Relaxed structures: PbZrO3

Films of PbZrO3 were cut with (001), (010), (100) or (110) faces. Each has the bulk's composition, and bare surfaces. Indices refer to the conventional cell of the ordered crystal (P21/c). The in-plane lattice was held at the bulk's, and all atoms relaxed.

The (001) surface of PbZrO3 (P21/c), 11.3 Å film, relaxed in HSE06:
30
Lattice="7.1523 0 0 0 5.5526 0 0 0 23.062" pbc="T T F"
O 2.534 0.363 6.617
Pb 5.486 1.322 6.582
O 5.169 4.745 7.055
O 1.44 3.25 7.364
Zr 3.231 4.277 7.461
O 3.934 2.327 8.01
O 7.126 0.887 8.157
Zr 1.944 1.464 8.181
Pb 6.813 4.26 8.632
O 2.749 5.17 9.158
O 1.924 2.341 10.221
Pb 4.899 1.442 10.477
O 4.552 3.572 10.984
Zr 2.634 4.187 11.087
O 0.719 5.132 11.131
O 3.23 0.421 11.931
Zr 1.315 1.365 11.975
O 6.549 1.981 12.078
Pb 6.202 4.111 12.585
O 2.024 3.211 12.841
O 1.2 0.383 13.904
Pb 4.288 1.292 14.43
Zr 2.005 4.088 14.881
O 3.975 4.666 14.905
O 0.015 3.226 15.052
Zr 0.718 1.276 15.601
O 2.508 2.302 15.698
O 5.932 0.808 16.007
O 1.414 5.189 16.445
Pb 5.615 4.231 16.48

The (001) surface of PbZrO3 (P21/c), 11.3 Å film, relaxed in PBEsol:
30
Lattice="7.0334 0 0 0 5.5486 0 0 0 23.062" pbc="T T F"
O 2.478 0.39 6.625
Pb 5.366 1.325 6.608
O 5.087 4.705 7.04
O 1.37 3.245 7.361
Zr 3.15 4.279 7.47
O 3.866 2.34 8.068
O 6.935 0.92 8.247
Zr 1.879 1.469 8.207
Pb 6.652 4.232 8.704
O 2.688 5.184 9.169
O 1.88 2.344 10.228
Pb 4.834 1.426 10.437
O 4.53 3.612 10.91
Zr 2.603 4.184 11.085
O 0.685 5.135 11.113
O 3.198 0.413 11.949
Zr 1.28 1.364 11.977
O 6.387 1.937 12.152
Pb 6.083 4.123 12.625
O 2.003 3.205 12.834
O 1.195 0.365 13.893
Pb 4.264 1.317 14.358
O 3.982 4.629 14.815
Zr 2.004 4.08 14.855
O 0.018 3.208 14.994
Zr 0.733 1.269 15.592
O 2.513 2.304 15.701
O 5.829 0.844 16.022
O 1.405 5.158 16.437
Pb 5.55 4.224 16.454

The (001) surface of PbZrO3 (P21/c), 11.3 Å film, relaxed in r2SCAN:
30
Lattice="7.1167 0 0 0 5.5692 0 0 0 23.062" pbc="T T F"
O 2.493 0.375 6.604
Pb 5.466 1.337 6.588
O 5.139 4.76 7.046
O 1.398 3.259 7.361
Zr 3.197 4.294 7.444
O 3.914 2.339 8.017
O 7.052 0.9 8.208
Zr 1.914 1.472 8.186
Pb 6.745 4.259 8.668
O 2.729 5.189 9.154
O 1.909 2.348 10.221
Pb 4.89 1.436 10.455
O 4.552 3.593 10.949
Zr 2.628 4.2 11.082
O 0.7 5.151 11.123
O 3.229 0.419 11.939
Zr 1.301 1.369 11.98
O 6.493 1.976 12.113
Pb 6.156 4.133 12.607
O 2.02 3.221 12.841
O 1.2 0.38 13.908
Pb 4.301 1.31 14.394
Zr 2.015 4.097 14.876
O 3.994 4.669 14.854
O 0.015 3.23 15.045
Zr 0.732 1.275 15.618
O 2.531 2.31 15.701
O 5.906 0.809 16.016
Pb 5.579 4.232 16.474
O 1.436 5.195 16.458

The (001) surface of PbZrO3 (P21/c), 11.3 Å film, relaxed in r2SCAN+rVV10:
30
Lattice="7.0651 0 0 0 5.5423 0 0 0 23.062" pbc="T T F"
O 2.451 0.381 6.61
Pb 5.44 1.341 6.609
O 5.106 4.735 7.049
O 1.364 3.245 7.374
Zr 3.165 4.274 7.439
O 3.886 2.329 8.039
Zr 1.886 1.465 8.204
O 6.972 0.903 8.262
Pb 6.67 4.223 8.711
O 2.714 5.168 9.156
O 1.887 2.338 10.227
Pb 4.867 1.417 10.443
O 4.54 3.584 10.925
Zr 2.617 4.18 11.075
O 0.687 5.126 11.113
O 3.213 0.417 11.949
Zr 1.284 1.363 11.987
O 6.426 1.958 12.137
Pb 6.099 4.126 12.62
O 2.013 3.204 12.835
O 1.187 0.375 13.906
Pb 4.295 1.319 14.351
O 3.994 4.64 14.8
Zr 2.015 4.078 14.858
O 0.015 3.213 15.023
Zr 0.736 1.268 15.623
O 2.537 2.298 15.688
O 5.86 0.807 16.013
Pb 5.526 4.201 16.453
O 1.449 5.161 16.452

The (010) surface of PbZrO3 (P21/c), 11.1 Å film, relaxed in HSE06:
40
Lattice="7.6497 -0.0399 0 -1.0119 7.0804 0 0 0 23.2808" pbc="T T F"
Pb 6.418 5.672 6.549
O 6.095 2.916 6.715
O 4.228 5.08 6.922
O 0.454 0.684 7.336
Pb 2.299 6.208 7.334
Zr 4.272 3.131 7.588
Zr 0.143 2.548 7.731
O 4.182 1.109 7.967
O 2.158 3.258 8.188
O -0.409 4.679 8.446
O 7.079 2.102 9.519
O 4.616 3.635 9.453
O 2.517 5.919 9.527
Pb 4.787 0.736 10.1
Zr 6.514 4.13 10.245
Pb 1.037 0.539 10.258
Zr 2.609 4.061 10.308
O 6.159 5.996 10.837
O 0.739 3.933 11.18
O 3.147 2.239 11.287
O 3.491 4.802 11.994
O 5.899 3.108 12.1
O 0.479 1.045 12.444
Zr 0.124 2.91 13.036
Zr 4.029 2.979 12.972
Pb 5.601 6.502 13.023
Pb 1.851 6.305 13.181
O 4.121 1.121 13.754
O 2.022 3.406 13.828
O -0.441 4.939 13.762
O 7.047 2.362 14.835
O 4.48 3.782 15.093
O 2.456 5.931 15.314
Zr 6.494 4.493 15.55
Zr 2.366 3.91 15.693
Pb 4.339 0.832 15.947
O 6.184 6.357 15.945
O 2.41 1.96 16.359
O 0.542 4.124 16.566
Pb 0.219 1.368 16.732

The (010) surface of PbZrO3 (P21/c), 11.1 Å film, relaxed in PBEsol:
40
Lattice="7.6106 0.0001 0 -0.9704 6.9662 0 0 0 23.2808" pbc="T T F"
Pb 6.391 5.623 6.552
O 6.128 2.953 6.71
O 4.191 5.038 6.891
Pb 2.227 6.127 7.347
O 0.566 0.681 7.369
Zr 4.29 3.112 7.586
Zr 0.199 2.546 7.757
O 4.182 1.103 7.904
O 2.18 3.259 8.222
O -0.367 4.658 8.476
O 7.068 2.115 9.525
O 4.613 3.598 9.465
O 2.472 5.891 9.569
Pb 4.814 0.755 10.1
Pb 1.085 0.487 10.22
Zr 2.606 4.012 10.307
Zr 6.483 4.13 10.266
O 6.061 5.995 10.806
O 0.747 3.916 11.204
O 3.123 2.195 11.295
O 3.518 4.771 11.985
O 5.893 3.051 12.077
O 0.58 0.972 12.474
Zr 0.157 2.836 13.015
Zr 4.034 2.954 12.974
Pb 5.555 6.479 13.061
Pb 1.826 6.211 13.181
O 4.168 1.075 13.711
O 2.028 3.368 13.816
O -0.428 4.851 13.755
O 7.007 2.308 14.805
O 4.46 3.707 15.059
O 2.458 5.863 15.377
Zr 6.441 4.42 15.524
Zr 2.351 3.854 15.694
Pb 4.414 0.84 15.934
O 6.074 6.286 15.912
O 2.449 1.928 16.39
O 0.512 4.013 16.571
Pb 0.249 1.343 16.729

The (010) surface of PbZrO3 (P21/c), 11.1 Å film, relaxed in r2SCAN:
40
Lattice="7.6573 -0.027 0 -1.0011 7.0459 0 0 0 23.2808" pbc="T T F"
Pb 6.425 5.661 6.535
O 6.122 2.924 6.699
O 4.236 5.08 6.927
Pb 2.281 6.188 7.326
O 0.497 0.671 7.355
Zr 4.288 3.121 7.578
Zr 0.162 2.546 7.73
O 4.207 1.099 7.949
O 2.17 3.256 8.187
O -0.398 4.681 8.446
O 7.097 2.104 9.519
O 4.627 3.615 9.456
O 2.502 5.912 9.531
Pb 4.822 0.727 10.107
Pb 1.061 0.512 10.23
Zr 6.516 4.137 10.25
Zr 2.613 4.045 10.305
O 6.131 6.005 10.824
O 0.743 3.935 11.188
O 3.143 2.217 11.296
O 3.513 4.802 11.985
O 5.914 3.084 12.093
O 0.525 1.014 12.457
Zr 0.14 2.882 13.031
Zr 4.043 2.974 12.976
Pb 5.595 6.507 13.051
Pb 1.835 6.292 13.174
O 4.154 1.107 13.749
O 2.029 3.404 13.825
O -0.44 4.915 13.761
O 7.054 2.338 14.835
O 4.486 3.763 15.094
O 2.45 5.92 15.332
Zr 6.494 4.473 15.551
Zr 2.368 3.898 15.702
O 6.159 6.348 15.926
Pb 4.375 0.831 15.955
O 2.42 1.939 16.354
O 0.535 4.095 16.582
Pb 0.231 1.358 16.745

The (010) surface of PbZrO3 (P21/c), 11.1 Å film, relaxed in r2SCAN+rVV10:
40
Lattice="7.6244 -0.026 0 -0.9962 6.9945 0 0 0 23.2808" pbc="T T F"
Pb 6.399 5.626 6.543
O 6.106 2.903 6.697
O 4.221 5.054 6.95
Pb 2.254 6.141 7.338
O 0.526 0.656 7.391
Zr 4.276 3.093 7.585
Zr 0.168 2.534 7.744
O 4.203 1.079 7.957
O 2.167 3.236 8.196
O -0.388 4.654 8.455
O 7.067 2.088 9.53
O 4.606 3.579 9.465
O 2.473 5.879 9.542
Pb 4.822 0.713 10.125
Pb 1.077 0.495 10.219
Zr 2.602 4.013 10.306
Zr 6.481 4.116 10.259
O 6.077 5.983 10.812
O 0.737 3.923 11.197
O 3.113 2.19 11.306
O 3.515 4.778 11.975
O 5.891 3.046 12.084
O 0.551 0.985 12.469
Zr 0.147 2.853 13.021
Zr 4.026 2.955 12.975
Pb 5.551 6.474 13.062
Pb 1.806 6.256 13.156
O 4.155 1.09 13.739
O 2.022 3.39 13.816
O -0.439 4.881 13.751
O 7.017 2.314 14.825
O 4.461 3.733 15.084
O 2.426 5.889 15.324
Zr 6.46 4.434 15.536
Zr 2.352 3.876 15.696
Pb 4.374 0.827 15.943
O 6.102 6.313 15.889
O 2.407 1.915 16.331
O 0.522 4.066 16.584
Pb 0.229 1.343 16.738

The (100) surface of PbZrO3 (P21/c), 13.9 Å film, relaxed in HSE06:
40
Lattice="5.5526 0 0 0 7.6497 0 0 0 25.4539" pbc="T T F"
Pb 4.217 1.554 6.577
Pb 4.111 5.379 6.577
O 0.572 0.61 6.733
O 2.204 4.434 6.733
O 5.11 3.338 7.819
O 3.219 7.163 7.819
Zr 1.362 0.29 8.465
Zr 1.414 4.115 8.465
O 2.385 2.199 8.757
O 0.391 6.024 8.757
O 5.092 0.913 9.474
O 3.237 4.738 9.474
Zr 4.223 2.854 9.768
Zr 4.106 6.678 9.768
O 0.473 3.587 10.43
O 2.304 7.412 10.43
O 3.551 2.531 11.613
O 4.777 6.356 11.613
Pb 1.45 1.896 11.853
Pb 1.327 5.721 11.853
Pb 4.103 3.803 13.601
Pb 4.226 7.627 13.601
O 2.001 3.168 13.84
O 0.775 6.993 13.84
O 5.08 2.112 15.024
O 3.249 5.936 15.024
Zr 1.329 2.845 15.686
Zr 1.447 6.67 15.686
O 2.315 0.961 15.979
O 0.461 4.786 15.979
O 3.167 3.5 16.697
O 5.162 7.325 16.697
Zr 4.139 1.584 16.989
Zr 4.19 5.409 16.989
O 0.443 2.36 17.635
O 2.333 6.185 17.635
O 3.349 1.264 18.72
O 4.98 5.089 18.72
Pb 1.441 0.319 18.877
Pb 1.335 4.144 18.877

The (100) surface of PbZrO3 (P21/c), 13.9 Å film, relaxed in PBEsol:
40
Lattice="5.5486 0 0 0 7.6106 0 0 0 25.4539" pbc="T T F"
Pb 4.134 1.503 6.666
Pb 4.189 5.309 6.666
O 0.529 0.554 6.776
O 2.245 4.359 6.776
O 5.118 3.292 7.869
O 3.205 7.097 7.869
Zr 1.343 0.251 8.5
Zr 1.431 4.056 8.5
O 2.393 2.145 8.799
O 0.381 5.951 8.799
O 5.089 0.874 9.531
O 3.233 4.68 9.531
Zr 4.231 2.811 9.825
Zr 4.092 6.616 9.825
O 0.483 3.546 10.479
O 2.291 7.352 10.479
O 3.593 2.439 11.674
O 4.73 6.244 11.674
Pb 1.437 1.824 11.883
Pb 1.337 5.629 11.883
Pb 4.212 0.04 13.571
Pb 4.111 3.846 13.571
O 1.955 3.231 13.78
O 0.819 7.036 13.78
O 5.065 2.123 14.975
O 3.258 5.929 14.975
Zr 1.318 2.859 15.629
Zr 1.456 6.664 15.629
O 2.315 0.99 15.923
O 0.459 4.795 15.923
O 3.156 3.524 16.655
O 5.167 7.329 16.655
Zr 4.117 1.614 16.954
Zr 4.206 5.419 16.954
O 0.431 2.378 17.585
O 2.344 6.183 17.585
O 3.303 1.31 18.678
O 5.019 5.116 18.678
Pb 1.36 0.361 18.788
Pb 1.415 4.166 18.788

The (100) surface of PbZrO3 (P21/c), 13.9 Å film, relaxed in r2SCAN:
40
Lattice="5.5692 0 0 0 7.6573 0 0 0 25.4539" pbc="T T F"
Pb 4.185 1.552 6.594
Pb 4.169 5.381 6.594
O 0.544 0.602 6.742
O 2.241 4.431 6.742
O 5.126 3.337 7.824
O 3.228 7.165 7.824
Zr 1.359 0.279 8.466
Zr 1.426 4.108 8.466
O 2.397 2.186 8.759
O 0.387 6.014 8.759
O 5.11 0.905 9.497
O 3.244 4.734 9.497
Zr 4.241 2.849 9.789
Zr 4.113 6.677 9.789
O 0.479 3.585 10.452
O 2.306 7.413 10.452
O 3.569 2.499 11.634
O 4.785 6.328 11.634
Pb 1.443 1.87 11.87
Pb 1.341 5.699 11.87
Pb 4.228 0.006 13.584
Pb 4.126 3.834 13.584
O 2 3.205 13.82
O 0.784 7.034 13.82
O 5.09 2.12 15.002
O 3.264 5.948 15.002
Zr 1.328 2.856 15.665
Zr 1.456 6.685 15.665
O 2.325 0.971 15.956
O 0.459 4.799 15.956
O 3.172 3.519 16.695
O 5.182 7.347 16.695
Zr 4.143 1.597 16.988
Zr 4.211 5.425 16.988
O 0.443 2.368 17.629
O 2.342 6.196 17.629
O 3.328 1.274 18.711
O 5.026 5.102 18.711
Pb 1.4 0.324 18.859
Pb 1.384 4.153 18.859

The (100) surface of PbZrO3 (P21/c), 13.9 Å film, relaxed in r2SCAN+rVV10:
40
Lattice="5.5423 0 0 0 7.6244 0 0 0 25.4539" pbc="T T F"
Pb 4.131 1.565 6.62
Pb 4.183 5.377 6.62
O 0.517 0.604 6.766
O 2.254 4.416 6.766
O 5.1 3.323 7.849
O 3.213 7.135 7.849
Zr 1.346 0.28 8.482
Zr 1.425 4.092 8.482
O 2.395 2.174 8.769
O 0.377 5.986 8.769
O 5.093 0.901 9.535
O 3.221 4.713 9.535
Zr 4.222 2.838 9.817
Zr 4.091 6.651 9.817
O 0.485 3.576 10.475
O 2.286 7.389 10.475
O 3.556 2.461 11.655
O 4.757 6.273 11.655
Pb 1.422 1.838 11.886
Pb 1.349 5.65 11.886
Pb 4.193 0.03 13.567
Pb 4.12 3.842 13.567
O 1.986 3.219 13.799
O 0.785 7.031 13.799
O 5.057 2.104 14.979
O 3.256 5.916 14.979
Zr 1.32 2.842 15.637
Zr 1.451 6.654 15.637
O 2.322 0.967 15.919
O 0.449 4.779 15.919
O 3.148 3.506 16.685
O 5.166 7.318 16.685
Zr 4.117 1.588 16.972
Zr 4.197 5.4 16.972
O 0.442 2.357 17.605
O 2.329 6.169 17.605
O 3.288 1.264 18.687
O 5.025 5.076 18.687
Pb 1.36 0.303 18.833
Pb 1.412 4.115 18.833

The (110) surface of PbZrO3 (P21/c), 8.7 Å film, relaxed in HSE06:
40
Lattice="7.6497 -0.0311 0 -1.0119 8.9976 0 0 0 20.7064" pbc="T T F"
Pb 5.783 7.448 6.341
O -0.509 5.839 6.426
Pb 1.604 7.616 6.727
O 4.524 4.485 6.845
O 3.133 2.007 7.244
Zr 6.434 4.189 7.462
O -0.463 8.702 7.491
Zr 2.745 3.925 7.646
O 0.664 3.201 7.796
O 2.136 5.902 8.079
O 3.189 8.481 8.167
O 5.926 2.194 8.359
Zr 0.205 1.384 8.886
Zr 4.048 1.373 8.858
O 6.296 5.175 9.088
O 3.411 3.511 9.457
Pb 3.743 6.864 9.544
O 2.082 0.962 9.76
Pb -0.07 7.091 9.797
O 5.86 8.761 9.958
O -0.206 2.221 10.748
O 4.584 1.022 10.947
Pb 5.725 3.891 10.909
Pb 1.912 4.118 11.162
O 2.244 7.471 11.25
O -0.642 5.807 11.618
Zr 2.618 0.612 11.848
Zr 6.461 0.6 11.82
O -0.272 8.788 12.347
O 2.465 2.501 12.539
O 3.518 5.08 12.628
O 4.99 7.781 12.911
Zr 2.909 7.057 13.06
O 6.117 2.28 13.215
Zr 6.87 6.762 13.245
O 2.521 8.975 13.462
O 1.13 6.498 13.861
Pb 4.05 3.366 13.98
O 6.164 5.143 14.281
Pb -0.129 3.534 14.365

The (110) surface of PbZrO3 (P21/c), 8.7 Å film, relaxed in PBEsol:
40
Lattice="7.6106 0.0001 0 -0.9704 8.9059 0 0 0 20.7064" pbc="T T F"
O -0.438 5.759 6.396
Pb 5.66 7.321 6.452
Pb 1.536 7.496 6.726
O 4.489 4.596 6.888
O 3.151 2.017 7.232
Zr 6.416 4.207 7.485
O -0.445 8.569 7.546
Zr 2.726 3.92 7.682
O 0.671 3.171 7.811
O 3.288 8.382 8.107
O 2.034 5.852 8.194
O 5.894 2.246 8.397
Zr 4.042 1.334 8.849
Zr 0.21 1.371 8.892
O 6.259 5.248 9.077
O 3.392 3.487 9.479
Pb 3.807 6.773 9.551
O 2.094 0.91 9.736
Pb 0.017 7.058 9.822
O 5.794 8.717 9.939
O -0.124 2.181 10.767
Pb 5.653 3.84 10.885
O 4.546 1.082 10.971
Pb 1.863 4.125 11.156
O 2.278 7.411 11.227
O -0.589 5.65 11.629
Zr 6.43 0.621 11.815
Zr 2.598 0.658 11.857
O -0.224 8.652 12.309
O 3.636 5.046 12.513
O 2.382 2.516 12.6
O 4.999 7.727 12.896
Zr 2.943 6.977 13.025
O 6.114 2.329 13.161
Zr 6.864 6.691 13.221
O 2.518 8.88 13.474
O 1.18 6.302 13.818
Pb 4.134 3.402 13.98
Pb 0.01 3.576 14.254
O 6.108 5.139 14.31

The (110) surface of PbZrO3 (P21/c), 8.7 Å film, relaxed in r2SCAN:
40
Lattice="7.6573 -0.0211 0 -1.0011 8.9811 0 0 0 20.7064" pbc="T T F"
O -0.479 5.848 6.427
Pb 5.75 7.438 6.384
Pb 1.585 7.589 6.716
O 4.523 4.546 6.851
O 3.145 2.014 7.231
Zr 6.446 4.21 7.462
O -0.45 8.682 7.501
Zr 2.744 3.938 7.652
O 0.67 3.204 7.796
O 2.097 5.9 8.122
O 3.24 8.457 8.143
O 5.93 2.22 8.368
Zr 4.06 1.358 8.849
Zr 0.211 1.387 8.885
O 6.3 5.206 9.088
O 3.414 3.517 9.465
Pb 3.782 6.84 9.549
O 2.092 0.947 9.75
Pb -0.032 7.087 9.799
O 5.851 8.756 9.946
O -0.177 2.215 10.76
Pb 5.706 3.884 10.908
O 4.584 1.043 10.957
Pb 1.892 4.13 11.157
O 2.26 7.454 11.241
O -0.626 5.765 11.618
Zr 6.464 0.603 11.822
Zr 2.616 0.631 11.858
O -0.255 8.751 12.339
O 2.435 2.514 12.564
O 3.577 5.071 12.584
O 5.004 7.767 12.91
Zr 2.93 7.033 13.055
O 6.124 2.289 13.205
Zr 6.886 6.74 13.245
O 2.529 8.957 13.476
O 1.151 6.425 13.855
Pb 4.09 3.382 13.99
Pb -0.076 3.533 14.322
O 6.153 5.123 14.28

The (110) surface of PbZrO3 (P21/c), 8.7 Å film, relaxed in r2SCAN+rVV10:
40
Lattice="7.6244 -0.0204 0 -0.9962 8.9243 0 0 0 20.7064" pbc="T T F"
O -0.461 5.817 6.431
Pb 5.681 7.373 6.42
Pb 1.556 7.528 6.722
O 4.498 4.571 6.861
O 3.136 2 7.228
Zr 6.42 4.192 7.469
O -0.457 8.617 7.517
Zr 2.728 3.922 7.657
O 0.669 3.186 7.8
O 3.257 8.387 8.14
O 2.057 5.864 8.161
O 5.903 2.216 8.373
Zr 4.043 1.337 8.848
Zr 0.208 1.372 8.884
O 6.269 5.193 9.089
O 3.398 3.493 9.466
Pb 3.79 6.786 9.568
O 2.087 0.921 9.745
Pb -0.008 7.046 9.803
O 5.805 8.699 9.944
O -0.155 2.203 10.762
Pb 5.658 3.856 10.903
O 4.56 1.057 10.962
Pb 1.861 4.116 11.138
O 2.253 7.409 11.24
O -0.619 5.709 11.617
Zr 6.439 0.606 11.822
Zr 2.604 0.641 11.858
O -0.252 8.686 12.333
O 3.593 5.039 12.545
O 2.394 2.515 12.566
O 4.982 7.716 12.906
Zr 2.923 6.98 13.049
O 6.107 2.285 13.19
Zr 6.855 6.69 13.237
O 2.515 8.902 13.478
O 1.153 6.331 13.845
Pb 4.095 3.374 13.984
Pb -0.031 3.529 14.287
O 6.112 5.085 14.276
